Relaxed structures from a DFT study of interstitial O in ZnTe (F-43m)

They can include metastable forms and reference structures, such as a clean host or a free molecule. Learned potentials proposed many of the starting structures, and made any amorphous part.

A periodic cell (OTe27Zn27, charge -2), relaxed in r2SCAN+rVV10:
55
Lattice="9.1221 0 -9.1221 0 9.1221 -9.1221 9.1221 9.1221 0" pbc="T T T"
Te 13.681 13.7 -16.892
Te 10.629 10.65 -16.712
Te 16.713 16.735 -16.712
Zn 12.134 9.095 -15.201
Zn 12.507 14.899 -14.855
Zn 14.853 12.551 -14.846
Te 13.679 10.503 -13.675
Te 10.472 13.691 -13.671
O 13.699 13.74 -13.682
Te 16.899 13.697 -13.679
Te 13.676 16.933 -13.674
Te 10.617 7.634 -13.642
Te 7.612 10.638 -13.635
Zn 12.536 12.567 -12.523
Zn 14.87 14.904 -12.49
Zn 12.15 6.101 -12.144
Zn 9.088 9.115 -11.987
Te 7.466 7.485 -10.741
Te 10.691 10.703 -10.696
Te 10.612 4.601 -10.607
Te 13.643 7.635 -10.612
Te 4.574 10.636 -10.6
Te 16.714 10.652 -10.629
Te 7.616 13.66 -10.605
Te 10.639 16.723 -10.64
Te 13.674 13.691 -10.46
Zn 9.12 0.005 -9.118
Zn 3.01 6.102 -9.053
Zn 9.098 6.255 -9.101
Zn 6.209 9.112 -9.118
Zn 11.986 9.119 -9.091
Zn 9.101 12.008 -9.103
Zn 6.084 3.032 -9.05
Te 7.596 4.589 -7.594
Te 4.561 7.621 -7.597
Te 13.632 10.633 -7.613
Te 10.601 13.658 -7.62
Te 10.728 7.495 -7.475
Te 7.512 10.697 -7.514
Zn 9.115 9.115 -6.205
Zn 6.093 0.098 -6.092
Zn 9.057 3.036 -6.079
Zn 0.062 6.119 -6.094
Zn 6.061 6.093 -6.06
Zn 12.137 12.175 -6.073
Te 7.597 7.619 -4.562
Te 10.601 10.632 -4.575
Te 4.538 4.559 -4.543
Zn 3.015 0.089 -3.012
Zn 0.047 3.043 -3.006
Zn 6.071 3.056 -3.015
Zn 9.057 6.1 -3.012
Zn 6.084 9.093 -3.007
Zn 6.096 6.121 -0.055
Zn 3.01 3.044 -0.035

A periodic cell (OTe27Zn27), relaxed in r2SCAN+rVV10:
55
Lattice="9.1221 0 -9.1221 0 9.1221 -9.1221 9.1221 9.1221 0" pbc="T T T"
Te 16.86 16.647 -16.857
Te 10.68 10.668 -16.71
Te 13.684 13.667 -16.716
Zn 15.372 18.207 -15.364
Zn 9.165 12.212 -15.186
Te 13.862 16.724 -13.862
Te 10.651 7.576 -13.692
Te 7.64 10.618 -13.739
Te 13.674 10.643 -13.673
Te 10.649 13.734 -13.654
Te 16.717 13.664 -13.676
Zn 6.073 6.111 -12.179
Zn 9.132 9.119 -12.18
Zn 6.052 12.065 -12.213
Zn 12.155 12.184 -12.155
O 11.803 16.658 -11.75
Te 7.611 7.592 -10.656
Te 13.693 7.576 -10.652
Te 16.708 10.669 -10.677
Te 13.644 13.739 -10.652
Te 10.651 4.559 -10.65
Te 4.557 10.615 -10.636
Te 10.649 10.621 -10.649
Te 7.512 13.526 -10.626
Te 10.407 16.389 -10.411
Zn 9.17 0.128 -9.167
Zn 15.179 12.215 -9.169
Zn 9.127 6.087 -9.127
Zn 6.064 9.081 -9.133
Zn 12.183 9.12 -9.13
Zn 9.1 12.088 -9.102
Zn 6.069 15.157 -9.145
Zn 12.125 15.055 -8.943
Te 7.613 4.55 -7.618
Te 4.541 7.562 -7.592
Te 10.656 7.591 -7.614
Te 7.575 10.569 -7.579
Te 13.741 10.614 -7.639
Te 10.621 13.513 -7.503
Zn 6.082 6.05 -6.092
Zn 12.183 6.111 -6.074
Zn 3.052 9.113 -6.075
Zn 9.132 9.079 -6.068
Zn 6.087 12.149 -6.081
Zn 9.146 15.153 -6.063
Zn 12.214 12.051 -6.046
Te 4.565 4.514 -4.569
Te 7.583 7.561 -4.554
Te 10.635 10.601 -4.551
Zn 3.269 0.088 -3.26
Zn 0.023 3.053 -3.054
Zn 3.057 6.065 -3.054
Zn 8.951 5.942 -3.019
Zn 6.079 9.113 -3.05
Zn 3.059 3.058 -0.016

A periodic cell (OTe27Zn27), relaxed in r2SCAN+rVV10:
55
Lattice="9.1221 0 -9.1221 0 9.1221 -9.1221 9.1221 9.1221 0" pbc="T T T"
Te 13.823 13.711 -16.895
Te 16.742 16.73 -16.763
Te 10.644 10.694 -16.708
Zn 12.132 9.141 -15.193
Zn 15.132 12.219 -15.2
Zn 18.221 15.21 -15.212
O 11.95 13.723 -14.499
Te 10.619 7.59 -13.684
Te 7.543 10.559 -13.661
Te 13.604 10.692 -13.683
Te 16.693 13.689 -13.694
Te 13.673 16.76 -13.699
Te 10.401 13.389 -13.405
Zn 12.156 6.088 -12.17
Zn 15.146 9.17 -12.204
Zn 18.212 12.187 -12.167
Zn 15.128 15.185 -12.201
Zn 9.074 9.059 -12.139
Zn 12.085 11.98 -11.963
Te 10.627 4.563 -10.656
Te 13.688 7.594 -10.666
Te 16.703 10.634 -10.665
Te 7.681 13.632 -10.732
Te 13.618 13.649 -10.661
Te 7.529 7.541 -10.636
Te 4.541 10.642 -10.633
Te 10.661 16.763 -10.634
Te 10.565 10.474 -10.508
Zn 15.17 12.155 -9.153
Zn 9.142 0.052 -9.123
Zn 12.17 3.094 -9.116
Zn 9.091 6.058 -9.135
Zn 12.164 9.022 -9.053
Zn 6.055 9.117 -9.118
Zn 9.086 12.122 -9.075
Zn 12.142 15.197 -9.122
Te 7.562 4.525 -7.61
Te 10.577 7.545 -7.564
Te 4.523 7.594 -7.596
Te 7.542 10.624 -7.562
Te 13.663 10.617 -7.614
Te 10.614 13.667 -7.609
Zn 12.355 6.19 -6.29
Zn 9.002 2.96 -6.08
Zn 6.058 6.073 -6.097
Zn 9.098 9.141 -6.062
Zn 15.191 9.105 -6.114
Zn 12.148 12.158 -6.097
Te 4.544 4.544 -4.572
Te 7.547 7.614 -4.572
Te 10.618 10.655 -4.565
Zn 3.041 0.045 -3.059
Zn 6.051 3.022 -3.057
Zn 9.121 6.204 -3.041
Zn 6.201 6.093 -0.132

A periodic cell (OTe64Zn64, charge -2), relaxed in r2SCAN+rVV10:
129
Lattice="-12.1628 0 12.1628 0 12.1628 12.1628 -12.1628 12.1628 0" pbc="T T T"
Zn -6.063 6.069 0.069
Zn -9.154 9.136 0.064
Zn -3.054 6.095 3.044
Zn -6.088 9.129 3.042
Zn -9.131 12.157 3.046
Zn -0.004 3.051 3.051
Te -4.567 4.556 4.564
Te -7.612 7.601 4.567
Te -10.662 10.637 4.565
Te -13.688 13.683 4.566
Zn -6.066 0.078 6.062
Zn -6.092 6.078 6.086
Zn -0.07 6.059 6.068
Zn -15.144 9.145 6.057
Zn -9.137 9.123 6.086
Zn -3.046 9.126 6.088
Zn -12.174 12.165 6.104
Zn -6.094 12.169 6.094
Zn -9.149 15.15 6.062
Zn -15.209 15.206 6.098
Te -7.613 4.559 7.611
Te -10.653 7.598 7.612
Te -4.569 7.596 7.61
Te -7.614 10.635 7.615
Te -13.688 10.664 7.621
Te -16.705 13.695 7.621
Te -10.67 13.676 7.618
Te -13.698 16.696 7.623
Zn -9.135 6.079 9.131
Zn -12.18 9.13 9.131
Zn -6.088 9.119 9.136
Zn -0.063 9.133 9.149
Zn -9.132 12.175 9.132
Zn -3.049 12.155 9.126
Zn -18.25 15.199 9.129
Zn -6.063 15.153 9.148
Zn -15.204 18.24 9.131
Zn -9.154 0.074 9.151
Zn -15.146 6.07 9.156
Zn -15.259 12.123 9.203
Zn -12.123 15.247 9.198
Te -16.828 10.553 10.557
Te -13.69 13.678 10.646
Te -10.568 16.803 10.566
Te -10.658 4.56 10.658
Te -13.688 7.628 10.678
Te -7.612 7.593 10.654
Te -10.654 10.649 10.656
Te -4.567 10.636 10.659
Te -19.761 13.695 10.678
Te -7.617 13.678 10.669
Te -16.729 16.717 10.656
Te -13.695 19.744 10.673
Zn -15.254 9.216 12.139
Zn -18.193 12.119 12.126
Zn -9.198 15.251 12.122
Zn -12.124 18.167 12.12
Zn -12.179 6.105 12.168
Zn -9.131 9.127 12.178
Zn -12.181 12.179 12.186
Zn -6.108 12.162 12.172
Zn -21.291 15.205 12.174
Zn -15.206 15.185 12.179
Zn -3.056 15.211 12.163
Zn -18.251 18.239 12.183
Zn -15.211 21.259 12.172
Zn -12.165 24.305 12.161
Te -13.693 4.562 13.688
Te -16.708 7.621 13.702
Te -10.677 7.617 13.686
Te -13.686 10.642 13.703
Te -19.767 10.662 13.697
Te -7.622 10.66 13.687
Te -22.821 13.676 13.689
Te -16.738 13.674 13.689
Te -10.645 13.682 13.694
Te -4.569 13.68 13.687
Te -19.76 16.688 13.688
Te -13.684 16.708 13.683
Te -7.618 16.699 13.695
Te -16.703 19.739 13.686
Te -10.677 19.743 13.694
Te -13.693 22.793 13.691
Zn -9.151 6.061 15.145
Zn -6.059 9.143 15.144
Zn -15.2 12.182 15.207
Zn -12.179 15.19 15.208
Zn -6.103 15.201 15.207
Zn -15.252 18.144 15.248
Zn -9.13 18.242 15.2
Zn -12.176 21.259 15.209
Zn -15.216 24.321 15.213
Zn -12.125 9.191 15.268
Zn -9.213 12.112 15.258
Zn -18.183 15.234 15.256
Te -19.768 19.762 16.535
Te -13.704 7.612 16.711
Te -16.731 10.65 16.733
Te -19.766 13.663 16.707
Te -13.685 13.677 16.742
Te -7.626 13.691 16.701
Te -22.812 16.727 16.732
Te -10.654 16.723 16.732
Te -13.689 19.739 16.702
Te -16.735 22.806 16.733
Te -10.552 10.542 16.839
Te -16.817 16.798 16.817
Zn -12.128 12.112 18.19
Zn -15.256 15.24 18.187
Zn -9.131 15.197 18.248
Zn -12.185 18.244 18.253
Zn -18.598 18.618 18.602
Zn -20.937 20.958 18.589
Te -13.7 10.657 19.765
Te -16.707 13.666 19.767
Te -10.681 13.694 19.76
Te -19.762 16.544 19.76
Te -13.689 16.694 19.765
Te -22.991 19.761 19.765
O -19.751 19.804 19.763
Te -16.532 19.768 19.77
Te -19.769 23.013 19.772
Zn -20.907 18.626 20.915
Zn -18.577 20.968 20.947
Zn -12.175 15.205 21.287
Te -13.691 13.675 22.818
Te -16.731 16.732 22.812
Te -22.808 22.796 22.805
Te -19.762 19.77 22.996

A periodic cell (OTe64Zn64), relaxed in r2SCAN+rVV10:
129
Lattice="-12.1628 0 12.1628 0 12.1628 12.1628 -12.1628 12.1628 0" pbc="T T T"
Zn -9.146 8.974 0.178
Zn -6.087 9.114 3.044
Zn -9.085 5.979 3.104
Zn -9.118 12.159 3.053
Te -4.544 4.548 4.543
Te -13.655 13.67 4.531
Te -7.597 7.576 4.564
Te -10.636 10.626 4.557
Zn -18.092 12.163 5.933
Zn -6.072 6.055 6.07
Zn -9.118 9.106 6.078
Zn -3.048 9.114 6.083
Zn -12.152 12.155 6.073
Zn -6.089 12.159 6.086
Zn -15.173 15.198 6.054
Te -7.593 4.536 7.595
Te -10.638 7.584 7.596
Te -4.564 7.576 7.597
Te -13.677 10.633 7.591
Te -7.601 10.626 7.601
Te -16.69 13.68 7.569
Te -10.638 13.676 7.599
Te -13.659 16.717 7.577
Zn -8.908 0.096 8.914
Zn -12.153 3.066 9.11
Zn -3.098 5.988 9.086
Zn -9.111 6.068 9.111
Zn -0.169 8.982 9.14
Zn -12.161 9.115 9.113
Zn -6.078 9.106 9.116
Zn -18.268 9.167 9.099
Zn -15.202 12.156 9.11
Zn -9.12 12.158 9.119
Zn -3.054 12.159 9.117
Zn -18.239 15.167 9.102
Zn -12.162 15.198 9.119
Zn -9.136 18.272 9.136
Te -10.641 4.57 10.641
Te -13.685 7.604 10.638
Te -7.595 7.585 10.638
Te -16.723 10.643 10.638
Te -10.635 10.626 10.635
Te -4.556 10.625 10.636
Te -19.759 13.688 10.649
Te -13.677 13.665 10.636
Te -7.597 13.675 10.638
Te -16.739 16.663 10.64
Te -10.639 16.713 10.64
Te -13.78 19.623 10.666
Zn -12.139 0.125 12.141
Zn -18.237 18.22 12.143
Zn -15.21 3.074 12.151
Zn -9.108 3.071 12.152
Zn -12.162 6.1 12.159
Zn -15.207 9.127 12.159
Zn -9.114 9.115 12.16
Zn -18.261 12.138 12.154
Zn -12.157 12.148 12.157
Zn -6.072 12.155 12.151
Zn -15.217 15.156 12.163
Zn -9.119 15.198 12.16
Zn -12.184 18.176 12.184
Zn -15.216 21.253 12.15
Te -13.602 22.764 13.604
Te -13.678 4.573 13.677
Te -16.729 7.605 13.677
Te -10.638 7.604 13.685
Te -19.784 10.624 13.693
Te -13.683 10.638 13.683
Te -7.59 10.632 13.677
Te -22.775 13.714 13.694
Te -16.745 13.651 13.692
Te -10.635 13.665 13.677
Te -4.53 13.669 13.657
Te -19.757 16.725 13.687
Te -13.702 16.661 13.704
Te -7.577 16.715 13.662
Te -16.724 19.736 13.677
Te -10.668 19.616 13.791
Zn -15.116 24.312 15.117
Zn -12.151 3.074 15.208
Zn -15.201 6.094 15.198
Zn -9.114 6.09 15.204
Zn -12.161 9.127 15.205
Zn -15.212 12.15 15.209
Zn -9.109 12.156 15.201
Zn -18.244 15.198 15.206
Zn -12.163 15.155 15.217
Zn -6.056 15.196 15.173
Zn -15.204 18.221 15.203
Zn -18.241 21.264 15.192
Zn -12.152 21.251 15.219
Te -16.616 22.774 16.619
Te -13.679 7.605 16.727
Te -16.735 10.63 16.734
Te -10.638 10.643 16.722
Te -19.77 13.685 16.735
Te -13.693 13.65 16.744
Te -7.567 13.677 16.694
Te -22.799 16.745 16.735
Te -16.731 16.717 16.731
Te -10.64 16.657 16.747
Te -13.677 19.734 16.728
Te -19.767 19.768 16.726
Zn -15.207 15.197 18.242
Zn -9.1 15.161 18.245
Zn -12.143 18.218 18.238
Zn -18.247 18.258 18.246
Zn -15.193 21.263 18.243
Zn -9.097 9.169 18.262
Zn -12.157 12.138 18.257
Zn -21.286 15.217 18.254
Zn -24.295 18.292 18.268
Te -19.589 22.833 19.588
Te -13.695 10.624 19.782
Te -16.735 13.684 19.768
Te -10.649 13.681 19.764
Te -19.775 16.744 19.775
Te -13.686 16.722 19.758
Te -22.796 19.819 19.794
Te -16.727 19.767 19.769
Zn -18.255 15.217 21.284
Zn -15.205 18.251 21.275
O -21.684 22.767 21.735
Te -13.696 13.712 22.778
Te -16.735 16.744 22.799
Te -19.795 19.817 22.801
Te -23.054 22.471 23.058
Zn -18.271 18.289 24.294

A periodic cell (OTe64Zn64), relaxed in r2SCAN+rVV10:
129
Lattice="-12.1628 0 12.1628 0 12.1628 12.1628 -12.1628 12.1628 0" pbc="T T T"
Zn -3.037 3.037 0.002
Zn -3.039 0.009 3.036
Zn -9.123 6.08 3.045
Zn -12.151 9.139 3.041
Zn -6.083 9.105 3.048
Zn -3.043 6.05 3.062
Te -4.577 4.535 4.576
Te -7.609 7.596 4.572
Te -10.636 10.647 4.563
Te -13.679 13.687 4.554
Zn -9.125 3.042 6.084
Zn -12.165 6.099 6.089
Zn -6.089 6.077 6.088
Zn -9.122 9.135 6.09
Zn -3.03 9.102 6.091
Zn -15.166 9.174 6.104
Zn -6.079 12.143 6.101
Zn -12.131 12.21 6.081
Zn -15.206 15.183 6.079
Zn -12.144 18.189 6.11
Te -10.481 13.717 7.434
Te -7.608 4.559 7.611
Te -10.652 7.618 7.614
Te -4.568 7.597 7.608
Te -7.618 10.648 7.624
Te -13.659 10.704 7.628
Te -16.738 13.669 7.606
Te -13.704 16.703 7.617
Zn -11.942 15.32 8.922
Zn -12.158 3.038 9.122
Zn -6.086 3.037 9.121
Zn -15.199 6.081 9.123
Zn -9.13 6.091 9.123
Zn -3.04 6.101 9.125
Zn -12.17 9.145 9.139
Zn -6.087 9.133 9.12
Zn -15.326 12.072 9.129
Zn -21.277 12.158 9.118
Zn -9.168 12.214 9.118
Zn -3.037 12.16 9.124
O -12.38 13.73 9.83
Te -10.637 4.555 10.643
Te -13.675 7.593 10.646
Te -7.616 7.619 10.639
Te -4.567 10.649 10.643
Te -19.755 13.672 10.643
Te -7.609 13.692 10.636
Te -16.735 16.744 10.634
Te -10.61 16.779 10.636
Te -13.684 19.778 10.64
Te -16.778 10.546 10.67
Te -10.68 10.686 10.659
Te -13.914 13.361 10.93
Zn -9.149 9.155 12.141
Zn -9.157 15.195 12.137
Zn -12.136 18.291 12.147
Zn -12.154 6.077 12.17
Zn -6.093 6.111 12.159
Zn -21.267 9.118 12.157
Zn -15.217 9.06 12.189
Zn -3.04 9.141 12.161
Zn -18.245 12.143 12.157
Zn -24.309 12.161 12.157
Zn -6.095 12.176 12.158
Zn -21.275 15.202 12.158
Zn -15.18 15.326 12.175
Zn -6.095 18.203 12.174
Zn -12.198 11.984 12.375
Te -16.651 13.651 13.634
Te -13.678 4.554 13.686
Te -16.742 7.55 13.707
Te -10.622 7.592 13.68
Te -19.753 10.63 13.687
Te -7.608 10.646 13.679
Te -22.79 13.677 13.681
Te -10.671 13.671 13.682
Te -4.566 13.684 13.682
Te -19.739 16.714 13.672
Te -7.629 16.694 13.692
Te -13.64 16.771 13.694
Te -16.722 19.779 13.68
Te -10.627 19.779 13.692
Te -13.676 22.813 13.681
Te -13.722 10.481 13.827
Zn -18.168 15.197 15.138
Zn -6.08 9.139 15.202
Zn -15.203 12.133 15.242
Zn -21.275 12.155 15.201
Zn -9.136 12.161 15.198
Zn -24.312 15.203 15.198
Zn -12.162 15.202 15.213
Zn -6.095 15.192 15.204
Zn -21.259 18.242 15.191
Zn -15.187 18.283 15.206
Zn -12.131 9.012 15.293
Te -19.663 13.661 16.644
Te -16.729 10.614 16.746
Te -10.639 10.624 16.73
Te -13.677 13.673 16.727
Te -7.617 13.671 16.728
Te -22.776 16.72 16.704
Te -16.691 16.719 16.697
Te -10.649 16.729 16.735
Te -19.748 19.762 16.718
Te -13.672 19.794 16.734
Te -16.714 22.812 16.726
Te -13.683 7.528 16.776
Zn -21.141 15.219 18.116
Zn -12.157 12.151 18.247
Zn -6.094 12.152 18.238
Zn -15.195 15.203 18.242
Zn -18.201 18.253 18.222
Zn -21.28 21.27 18.241
Te -19.723 16.737 19.736
Te -16.691 19.771 19.749
Te -13.68 10.634 19.766
Te -16.715 13.677 19.761
Te -10.639 13.675 19.765
Te -13.676 16.722 19.765
Te -22.797 19.747 19.761
Te -19.762 22.784 19.767
Zn -18.241 15.203 21.275
Zn -21.245 18.252 21.27
Zn -18.265 21.231 21.266
Zn -24.315 21.281 21.276
Te -13.674 13.676 22.807
Te -16.718 16.713 22.803
Te -19.752 19.74 22.814
Te -22.792 22.794 22.801

A periodic cell (OTe27Zn27), relaxed in r2SCAN+rVV10:
55
Lattice="9.1221 0 -9.1221 0 9.1221 -9.1221 9.1221 9.1221 0" pbc="T T T"
Te 13.786 13.781 -16.793
Te 16.724 16.764 -16.721
Te 10.352 10.424 -16.431
Zn 9.128 6.11 -15.224
Zn 8.946 12.132 -15.011
Te 10.62 7.674 -13.727
Te 13.729 10.696 -13.711
Te 10.654 13.653 -13.734
Te 16.731 13.715 -13.712
Te 13.648 16.698 -13.705
Te 7.45 10.613 -13.548
Zn 6.089 6.111 -12.181
Zn 12.178 12.19 -12.176
Zn 9.106 9.141 -12.129
Te 10.678 4.697 -10.805
Te 13.724 7.667 -10.696
Te 10.654 10.663 -10.657
Te 16.766 10.692 -10.674
Te 7.612 13.704 -10.672
Te 13.701 13.692 -10.652
Te 10.644 16.71 -10.669
Te 7.609 7.583 -10.626
Te 4.515 10.608 -10.617
Zn 6.105 3.063 -9.126
Zn 3.054 6.099 -9.134
Zn 9.184 6.063 -9.146
Zn 6.105 9.131 -9.117
Zn 12.186 9.149 -9.148
Zn 9.13 12.195 -9.142
O 10.99 2.955 -8.058
Te 7.67 4.527 -7.615
Te 4.593 7.591 -7.611
Te 10.667 7.609 -7.636
Te 7.624 10.655 -7.622
Te 13.69 10.664 -7.618
Te 10.65 13.704 -7.616
Zn 12.171 6.056 -6.155
Zn 3.055 3.075 -6.093
Zn 6.145 6.065 -6.123
Zn 3.139 9.127 -6.061
Zn 9.147 9.128 -6.111
Zn 15.16 9.129 -6.077
Zn 6.107 12.222 -6.146
Te 4.582 4.593 -4.589
Te 7.631 7.604 -4.592
Te 10.652 10.657 -4.594
Zn 0.042 3.1 -3.088
Zn 9.152 6.067 -3.092
Zn 3.086 6.205 -3.146
Zn 12.143 9.124 -3.075
Zn 6.142 9.178 -3.083
Zn 5.981 3.076 -2.958
Zn 3.2 3.285 -0.232
Zn 6.142 6.17 -0.057
Zn 9.09 9.1 -0.07

A periodic cell (OTe64Zn64), relaxed in r2SCAN+rVV10:
129
Lattice="-12.1628 0 12.1628 0 12.1628 12.1628 -12.1628 12.1628 0" pbc="T T T"
Zn -6.102 6.087 0.02
Zn -9.149 9.127 0.022
Zn -3.009 0.034 3.014
Zn -6.077 3.042 3.049
Zn -3.052 6.076 3.069
Zn -6.103 9.13 3.063
Zn -9.18 12.177 3.088
Te -13.656 13.794 4.422
Te -4.555 4.536 4.586
Te -7.609 7.588 4.577
Te -10.673 10.613 4.585
Zn -12.021 12.388 5.905
Zn -9.116 3.038 6.085
Zn -12.165 6.076 6.09
Zn -6.075 6.068 6.085
Zn -9.11 9.119 6.098
Zn -3.045 9.128 6.085
Zn -18.235 12.162 6.101
Zn -15.155 15.161 6.077
O -13.361 12.053 7.189
Te -7.591 4.544 7.609
Te -10.632 7.591 7.608
Te -4.557 7.595 7.602
Te -7.589 10.644 7.597
Te -16.687 13.645 7.615
Te -10.53 13.77 7.566
Te -13.672 16.717 7.591
Te -14.002 10.408 7.92
Zn -9.129 0.007 9.133
Zn -12.164 3.05 9.125
Zn -15.216 6.084 9.13
Zn -9.105 6.071 9.124
Zn -6.073 9.123 9.117
Zn -0.005 9.127 9.125
Zn -9.101 12.198 9.085
Zn -18.22 15.176 9.108
Zn -12.161 15.159 9.072
Zn -15.196 18.235 9.114
Zn -9.156 18.237 9.133
Zn -12.094 9.097 9.173
Zn -15.41 12.132 9.34
Te -10.647 4.574 10.643
Te -7.59 7.601 10.638
Te -4.561 10.643 10.641
Te -10.622 10.682 10.63
Te -13.689 13.645 10.618
Te -19.771 13.693 10.647
Te -7.597 13.695 10.64
Te -16.712 16.708 10.635
Te -10.67 16.695 10.638
Te -13.682 19.757 10.639
Te -13.708 7.62 10.653
Te -16.886 10.598 10.805
Zn -12.156 6.122 12.146
Zn -9.104 9.149 12.141
Zn -15.191 15.177 12.144
Zn -12.164 0.021 12.165
Zn -15.205 3.061 12.161
Zn -9.118 3.061 12.159
Zn -15.23 9.116 12.212
Zn -3.037 9.123 12.152
Zn -12.173 12.167 12.169
Zn -6.077 12.182 12.152
Zn -9.13 15.206 12.158
Zn -18.225 18.245 12.15
Zn -12.17 18.227 12.156
Zn -18.356 12.195 12.272
Te -13.697 4.627 13.641
Te -16.747 7.59 13.723
Te -10.634 7.638 13.663
Te -13.691 10.647 13.692
Te -7.588 10.655 13.676
Te -22.8 13.705 13.677
Te -16.73 13.691 13.69
Te -10.643 13.676 13.686
Te -4.561 13.695 13.675
Te -19.758 16.742 13.676
Te -13.689 16.706 13.679
Te -7.614 16.712 13.696
Te -10.662 19.747 13.691
Te -16.714 19.766 13.679
Te -13.68 22.806 13.669
Te -19.835 10.639 13.751
Zn -12.142 3.149 15.117
Zn -9.107 6.129 15.184
Zn -12.162 9.132 15.205
Zn -6.053 9.153 15.197
Zn -15.215 12.171 15.211
Zn -9.115 12.164 15.206
Zn -18.246 15.221 15.199
Zn -12.165 15.202 15.204
Zn -15.205 18.233 15.193
Zn -9.13 18.242 15.211
Zn -12.187 21.276 15.19
Te -13.684 7.61 16.725
Te -16.732 10.649 16.732
Te -10.644 10.65 16.728
Te -19.767 13.7 16.714
Te -13.688 13.687 16.728
Te -7.593 13.673 16.734
Te -16.729 16.733 16.73
Te -10.647 16.716 16.734
Te -22.783 16.769 16.698
Te -13.687 19.748 16.724
Te -19.748 19.799 16.715
Te -16.697 22.84 16.716
Zn -12.16 6.091 18.237
Zn -9.123 9.131 18.245
Zn -18.251 12.185 18.24
Zn -12.166 12.173 18.249
Zn -15.208 15.211 18.244
Zn -21.221 15.293 18.224
Zn -18.247 18.268 18.235
Zn -15.262 21.237 18.197
Te -13.686 10.646 19.767
Te -16.729 13.694 19.768
Te -10.644 13.688 19.77
Te -13.693 16.73 19.773
Te -19.741 16.776 19.776
Te -22.809 19.771 19.765
Te -16.756 19.767 19.791
Te -19.771 22.809 19.774
Zn -15.207 12.17 21.284
Zn -18.248 15.222 21.284
Zn -18.299 21.278 21.316
Te -13.688 13.694 22.806
Te -16.738 16.738 22.815
Te -19.808 19.749 22.831
Te -22.813 22.811 22.813

A periodic cell (OTe27Zn27), relaxed in r2SCAN+rVV10:
55
Lattice="9.1221 0 -9.1221 0 9.1221 -9.1221 9.1221 9.1221 0" pbc="T T T"
Te 13.696 13.679 -16.751
Te 10.652 10.616 -16.717
Te 16.752 16.701 -16.731
Te 10.732 7.543 -13.703
Te 7.66 10.617 -13.712
Te 13.71 10.639 -13.723
Te 10.672 13.687 -13.717
Te 16.739 13.684 -13.704
Te 13.696 16.729 -13.711
Zn 6.105 6.105 -12.188
Zn 9.207 9.089 -12.219
Zn 18.199 12.14 -12.161
Zn 6.212 12.153 -12.166
Zn 12.195 12.168 -12.203
Zn 12.018 6.026 -11.988
Te 7.628 7.629 -10.691
Te 13.706 7.551 -10.698
Te 10.684 10.633 -10.685
Te 16.692 10.596 -10.656
Te 4.541 10.701 -10.72
Te 7.66 13.702 -10.662
Te 13.7 13.689 -10.682
Te 10.647 16.72 -10.665
Te 10.502 4.516 -10.535
Zn 6.125 9.243 -9.254
Zn 3.079 6.104 -9.156
Zn 12.205 9.104 -9.182
Zn 15.197 12.166 -9.157
Zn 12.151 3.04 -9.11
Zn 9.045 6.117 -9.073
Zn 9.204 12.192 -9.15
Te 4.581 7.751 -7.8
Te 7.639 10.682 -7.663
Te 7.57 4.54 -7.601
Te 10.662 7.612 -7.644
Te 13.695 10.617 -7.631
Te 10.711 13.692 -7.605
Zn 6.207 6.353 -6.343
Zn 6.108 0.006 -6.102
Zn 9.15 3.06 -6.103
Zn 0.043 6.08 -6.084
Zn 12.18 6.102 -6.117
Zn 3.103 9.099 -6.11
Zn 9.144 9.152 -6.141
Zn 12.117 12.065 -6.119
Zn 6.109 12.177 -6.114
O 4.788 5.879 -5.223
Te 7.678 7.644 -4.614
Te 10.602 10.611 -4.563
Te 4.285 4.299 -4.289
Zn 9.153 6.109 -3.097
Zn 6.094 9.091 -3.112
Zn 12.161 9.112 -3.065
Zn 0.01 0.004 -0.013
Zn 6.105 6.085 -0.019
